Relaxed structures: YNiC2

In YNiC2, every C atom was replaced by B, Si or Ge. Each began in the structure of YNiC2, and the atoms and the lattice relaxed within its symmetry.

YNiC2 (Amm2), relaxed in vdW-DF3-opt1 (Quantum ESPRESSO):
{"group": "Amm2", "cell": {"a": 3.559, "b": 4.486, "c": 5.964}, "sites": [["C", "4e", 0.5, 0.1531, 0.3], ["Ni", "2b", 0.5, 0, 0.6107], ["Y", "2a", 0, 0, 0.9997]]}

YNiC2 (Amm2), relaxed in HSE06 (our DFT code):
{"group": "Amm2", "cell": {"a": 3.583, "b": 4.469, "c": 5.996}, "sites": [["C", "4e", 0.5, 0.1519, 0.3011], ["Ni", "2b", 0.5, 0, 0.6075], ["Y", "2a", 0, 0, 0.0008]]}

YNiB2 (Amm2), relaxed in r2SCAN (our DFT code):
{"group": "Amm2", "cell": {"a": 3.828, "b": 4.791, "c": 5.945}, "sites": [["B", "4e", 0.5, 0.1679, 0.2974], ["Ni", "2b", 0.5, 0, 0.6143], ["Y", "2a", 0, 0, 0.0013]]}

YNiB2 (Amm2), relaxed in vdW-DF3-opt1 (Quantum ESPRESSO):
{"group": "Amm2", "cell": {"a": 3.765, "b": 4.788, "c": 5.919}, "sites": [["B", "4e", 0.5, 0.1678, 0.2976], ["Ni", "2b", 0.5, 0, 0.614], ["Y", "2a", 0, 0, 0.0012]]}

YNiB2 (Amm2), relaxed in HSE06 (our DFT code):
{"group": "Amm2", "cell": {"a": 3.814, "b": 4.781, "c": 5.947}, "sites": [["B", "4e", 0.5, 0.1675, 0.2973], ["Ni", "2b", 0.5, 0, 0.6142], ["Y", "2a", 0, 0, 0.0017]]}

YNiSi2 (Amm2), unstable to distortion according to a learned potential, relaxed in r2SCAN (our DFT code):
{"group": "Amm2", "cell": {"a": 4.082, "b": 5.921, "c": 6.328}, "sites": [["Ni", "2b", 0.5, 0, 0.6152], ["Si", "4e", 0.5, 0.1894, 0.2999], ["Y", "2a", 0, 0, 0.9956]]}

YNiSi2 (Amm2), unstable to distortion according to a learned potential, relaxed in PBEsol (our DFT code):
{"group": "Amm2", "cell": {"a": 3.993, "b": 5.922, "c": 6.285}, "sites": [["Ni", "2b", 0.5, 0, 0.615], ["Si", "4e", 0.5, 0.1902, 0.3004], ["Y", "2a", 0, 0, 0.9948]]}

YNiSi2 (Amm2), unstable to distortion according to a learned potential, relaxed in vdW-DF3-opt1 (Quantum ESPRESSO):
{"group": "Amm2", "cell": {"a": 3.995, "b": 5.94, "c": 6.317}, "sites": [["Ni", "2b", 0.5, 0, 0.6154], ["Si", "4e", 0.5, 0.19, 0.3005], ["Y", "2a", 0, 0, 0.994]]}

YNiSi2 (Amm2), unstable to distortion according to a learned potential, relaxed in HSE06 (our DFT code):
{"group": "Amm2", "cell": {"a": 4.057, "b": 5.914, "c": 6.328}, "sites": [["Ni", "2b", 0.5, 0, 0.6141], ["Si", "4e", 0.5, 0.1893, 0.2997], ["Y", "2a", 0, 0, 0.997]]}

YNiGe2 (Amm2), unstable to distortion according to a learned potential, relaxed in PBEsol (our DFT code):
{"group": "Amm2", "cell": {"a": 3.967, "b": 6.135, "c": 6.471}, "sites": [["Ge", "4e", 0.5, 0.1938, 0.3024], ["Ni", "2b", 0.5, 0, 0.6142], ["Y", "2a", 0, 0, 0.9914]]}

YNiGe2 (Amm2), unstable to distortion according to a learned potential, relaxed in vdW-DF3-opt1 (Quantum ESPRESSO):
{"group": "Amm2", "cell": {"a": 3.954, "b": 6.124, "c": 6.509}, "sites": [["Ge", "4e", 0.5, 0.1941, 0.3026], ["Ni", "2b", 0.5, 0, 0.6131], ["Y", "2a", 0, 0, 0.9921]]}

YNiGe2 (Amm2), unstable to distortion according to a learned potential, relaxed in HSE06 (our DFT code):
{"group": "Amm2", "cell": {"a": 4.049, "b": 6.123, "c": 6.525}, "sites": [["Ge", "4e", 0.5, 0.1931, 0.3017], ["Ni", "2b", 0.5, 0, 0.612], ["Y", "2a", 0, 0, 0.9951]]}

YNiB2 (Amm2), held on the lattice of YNiC2, relaxed in r2SCAN (our DFT code):
{"group": "Amm2", "cell": {"a": 3.613, "b": 4.484, "c": 5.979}, "sites": [["B", "4e", 0.5, 0.1743, 0.2999], ["Ni", "2b", 0.5, 0, 0.6067], ["Y", "2a", 0, 0, 0.004]]}

YNiB2 (Amm2), held on the lattice of YNiC2, relaxed in PBEsol (our DFT code):
{"group": "Amm2", "cell": {"a": 3.56, "b": 4.48, "c": 5.927}, "sites": [["B", "4e", 0.5, 0.1753, 0.3001], ["Ni", "2b", 0.5, 0, 0.6056], ["Y", "2a", 0, 0, 0.0047]]}

YNiB2 (Amm2), held on the lattice of YNiC2, relaxed in vdW-DF3-opt1 (Quantum ESPRESSO):
{"group": "Amm2", "cell": {"a": 3.559, "b": 4.486, "c": 5.964}, "sites": [["B", "4e", 0.5, 0.1741, 0.3001], ["Ni", "2b", 0.5, 0, 0.6064], ["Y", "2a", 0, 0, 0.0039]]}

YNiB2 (Amm2), held on the lattice of YNiC2, relaxed in HSE06 (our DFT code):
{"group": "Amm2", "cell": {"a": 3.583, "b": 4.469, "c": 5.996}, "sites": [["B", "4e", 0.5, 0.1739, 0.2997], ["Ni", "2b", 0.5, 0, 0.6069], ["Y", "2a", 0, 0, 0.0041]]}
